Orthorhombic Eu3GaSn2Sb from first principles

The starting structure is that of Ba3AlSb3 (Cmce), with Ba replaced by Eu, the Sb on one of its sites replaced by Sn, and Al replaced by Ga.

VASP relaxed the atoms and the lattice in PBE+U, with PBE PAW potentials (Ga_d, Sn_d, Sb, Eu), a 520 eV cutoff, Gaussian smearing of 0.1 eV, U = 6 eV on Eu f and 4×4×2 k-points along the computed cell's own vectors. The spins are collinear and spin–orbit coupling is left out, so no moment has an orbital part. An atom's moment is the part within a sphere round it, so the atoms' moments needn't add up to the cell's. In a test, a search of spin orders like the one below ended with antiparallel spins for three in four known antiferromagnets, and with parallel ones for seven in eight ferromagnets.

Computing times, on virtual CPUs of a shared Intel Xeon server
Method | k-points | Work | Runs | Total CPU time
PBE+U (VASP) | 4×4×2 | 1 cell of 28 atoms, relaxed | 5 | 140 h
A total includes any relaxation, mostly from another method's geometry, and further runs for band edges, spin states, other properties or references, whose cells and meshes can differ.

The PBE+U formation energy is against the pure elements, each relaxed by the same method, and has no fitted corrections. In a test on known compounds, such values lay typically 0.05 eV per atom from measured enthalpies, and over 0.18 in one case of ten. It doesn't show whether the crystal is stable against other compounds.

Net spin moment of the 28-atom cell: PBE+U gives 87.23 μB
Formation energy: PBE+U gives −0.542 eV/atom
Volume: PBE+U gives 34.01 Å³ per atom

In PBE+U the state given has parallel spins, and no gap or one of under 0.1 eV. Its spins started with sizes of 7 μB on Eu. The crystal was first relaxed from a start with parallel spins, and two other patterns of signs were then tried at that geometry. The first state is the one given. The nearest other had antiparallel spins that cancel, and lay within 1 meV per atom of Eu of it, above or below. So small a difference leaves the true order open. The relaxation kept the symmetry of the atoms and their starting spins. Any distortions of under 0.02 Å were then averaged out.

The crystal is orthorhombic, Cmce (No. 64), with a = 20.399 Å, b = 6.880 Å, c = 13.570 Å. These and the sites are of the conventional cell, and the computed one has 28 atoms.

Element | Site | Position | Spin moment in PBE+U (μB)
Ga | 8d | 0.0871, 0, 0 | −0.01
Sn | 16g | 0.1647, 0.2188, 0.1222 | 0.08
Sb | 8f | 0, 0.2849, 0.3851 | −0.03
Eu | 16g | 0.3296, 0.2084, 0.1294 | 6.76
Eu | 8f | 0, 0.2990, 0.1382 | 6.74